Relaxed structures: W2N

Biaxial strain was applied to W2N in the (0001) plane. Positive strain is tensile. The atoms and the rest of the lattice relaxed, so that the only stress is the imposed one.

W2N (P63/mmc), relaxed in BLYP (VASP):
{"group": "P6_3/mmc", "cell": {"a": 2.906, "c": 10.443}, "sites": [["N", "2c", "1/3", "2/3", 0.25], ["W", "4f", "1/3", "2/3", 0.611]]}

W2N (P63/mmc), relaxed in OFR2 (VASP):
{"group": "P6_3/mmc", "cell": {"a": 2.851, "c": 10.296}, "sites": [["N", "2c", "1/3", "2/3", 0.25], ["W", "4f", "1/3", "2/3", 0.6112]]}

W2N (P63/mmc), relaxed in WC (SIESTA):
{"group": "P6_3/mmc", "cell": {"a": 2.853, "c": 10.283}, "sites": [["N", "2c", "1/3", "2/3", 0.25], ["W", "4f", "1/3", "2/3", 0.6115]]}

W2N (P63/mmc), -0.8% biaxial strain in the (0001) plane, relaxed in r2SCAN (our DFT code):
{"group": "P6_3/mmc", "cell": {"a": 2.829, "c": 10.368}, "sites": [["N", "2c", "1/3", "2/3", 0.25], ["W", "4f", "1/3", "2/3", 0.6117]]}

W2N (P63/mmc), -0.8% biaxial strain in the (0001) plane, relaxed in PBEsol (our DFT code):
{"group": "P6_3/mmc", "cell": {"a": 2.822, "c": 10.304}, "sites": [["N", "2c", "1/3", "2/3", 0.25], ["W", "4f", "1/3", "2/3", 0.6119]]}

W2N (P63/mmc), -0.8% biaxial strain in the (0001) plane, relaxed in BLYP (VASP):
{"group": "P6_3/mmc", "cell": {"a": 2.883, "c": 10.498}, "sites": [["N", "2c", "1/3", "2/3", 0.25], ["W", "4f", "1/3", "2/3", 0.6113]]}

W2N (P63/mmc), -0.8% biaxial strain in the (0001) plane, relaxed in OFR2 (VASP):
{"group": "P6_3/mmc", "cell": {"a": 2.828, "c": 10.348}, "sites": [["N", "2c", "1/3", "2/3", 0.25], ["W", "4f", "1/3", "2/3", 0.6113]]}

W2N (P63/mmc), -0.8% biaxial strain in the (0001) plane, relaxed in HSE06 (our DFT code):
{"group": "P6_3/mmc", "cell": {"a": 2.817, "c": 10.339}, "sites": [["N", "2c", "1/3", "2/3", 0.25], ["W", "4f", "1/3", "2/3", 0.6123]]}

W2N (P63/mmc), +0.8% biaxial strain in the (0001) plane, relaxed in r2SCAN (our DFT code):
{"group": "P6_3/mmc", "cell": {"a": 2.875, "c": 10.271}, "sites": [["N", "2c", "1/3", "2/3", 0.25], ["W", "4f", "1/3", "2/3", 0.6114]]}

W2N (P63/mmc), +0.8% biaxial strain in the (0001) plane, relaxed in PBEsol (our DFT code):
{"group": "P6_3/mmc", "cell": {"a": 2.867, "c": 10.202}, "sites": [["N", "2c", "1/3", "2/3", 0.25], ["W", "4f", "1/3", "2/3", 0.6115]]}

W2N (P63/mmc), +0.8% biaxial strain in the (0001) plane, relaxed in BLYP (VASP):
{"group": "P6_3/mmc", "cell": {"a": 2.93, "c": 10.387}, "sites": [["N", "2c", "1/3", "2/3", 0.25], ["W", "4f", "1/3", "2/3", 0.6108]]}

W2N (P63/mmc), +0.8% biaxial strain in the (0001) plane, relaxed in OFR2 (VASP):
{"group": "P6_3/mmc", "cell": {"a": 2.874, "c": 10.245}, "sites": [["N", "2c", "1/3", "2/3", 0.25], ["W", "4f", "1/3", "2/3", 0.611]]}

W2N (P63/mmc), +0.8% biaxial strain in the (0001) plane, relaxed in HSE06 (our DFT code):
{"group": "P6_3/mmc", "cell": {"a": 2.862, "c": 10.253}, "sites": [["N", "2c", "1/3", "2/3", 0.25], ["W", "4f", "1/3", "2/3", 0.6121]]}

W2N (P63/mmc), +1.6% biaxial strain in the (0001) plane, relaxed in r2SCAN (our DFT code):
{"group": "P6_3/mmc", "cell": {"a": 2.898, "c": 10.225}, "sites": [["N", "2c", "1/3", "2/3", 0.25], ["W", "4f", "1/3", "2/3", 0.6113]]}

W2N (P63/mmc), +1.6% biaxial strain in the (0001) plane, relaxed in PBEsol (our DFT code):
{"group": "P6_3/mmc", "cell": {"a": 2.89, "c": 10.154}, "sites": [["N", "2c", "1/3", "2/3", 0.25], ["W", "4f", "1/3", "2/3", 0.6113]]}

W2N (P63/mmc), +1.6% biaxial strain in the (0001) plane, relaxed in BLYP (VASP):
{"group": "P6_3/mmc", "cell": {"a": 2.953, "c": 10.332}, "sites": [["N", "2c", "1/3", "2/3", 0.25], ["W", "4f", "1/3", "2/3", 0.6105]]}

W2N (P63/mmc), +1.6% biaxial strain in the (0001) plane, relaxed in OFR2 (VASP):
{"group": "P6_3/mmc", "cell": {"a": 2.897, "c": 10.196}, "sites": [["N", "2c", "1/3", "2/3", 0.25], ["W", "4f", "1/3", "2/3", 0.6108]]}

W2N (P63/mmc), +1.6% biaxial strain in the (0001) plane, relaxed in HSE06 (our DFT code):
{"group": "P6_3/mmc", "cell": {"a": 2.885, "c": 10.213}, "sites": [["N", "2c", "1/3", "2/3", 0.25], ["W", "4f", "1/3", "2/3", 0.6121]]}

W2N (P63/mmc), +1.6% biaxial strain in the (0001) plane, relaxed in WC (SIESTA):
{"group": "P6_3/mmc", "cell": {"a": 2.898, "c": 10.181}, "sites": [["N", "2c", "1/3", "2/3", 0.25], ["W", "4f", "1/3", "2/3", 0.6111]]}

W2N (P63/mmc), +1.6% biaxial strain in the (0001) plane, other dimensions held, relaxed in r2SCAN (our DFT code):
{"group": "P6_3/mmc", "cell": {"a": 2.898, "c": 10.319}, "sites": [["N", "2c", "1/3", "2/3", 0.25], ["W", "4f", "1/3", "2/3", 0.6115]]}

W2N (P63/mmc), +1.6% biaxial strain in the (0001) plane, other dimensions held, relaxed in PBEsol (our DFT code):
{"group": "P6_3/mmc", "cell": {"a": 2.89, "c": 10.253}, "sites": [["N", "2c", "1/3", "2/3", 0.25], ["W", "4f", "1/3", "2/3", 0.6117]]}

W2N (P63/mmc), +1.6% biaxial strain in the (0001) plane, other dimensions held, relaxed in BLYP (VASP):
{"group": "P6_3/mmc", "cell": {"a": 2.953, "c": 10.443}, "sites": [["N", "2c", "1/3", "2/3", 0.25], ["W", "4f", "1/3", "2/3", 0.6109]]}

W2N (P63/mmc), +1.6% biaxial strain in the (0001) plane, other dimensions held, relaxed in OFR2 (VASP):
{"group": "P6_3/mmc", "cell": {"a": 2.897, "c": 10.296}, "sites": [["N", "2c", "1/3", "2/3", 0.25], ["W", "4f", "1/3", "2/3", 0.6111]]}

W2N (P63/mmc), +1.6% biaxial strain in the (0001) plane, other dimensions held, relaxed in HSE06 (our DFT code):
{"group": "P6_3/mmc", "cell": {"a": 2.885, "c": 10.293}, "sites": [["N", "2c", "1/3", "2/3", 0.25], ["W", "4f", "1/3", "2/3", 0.6123]]}
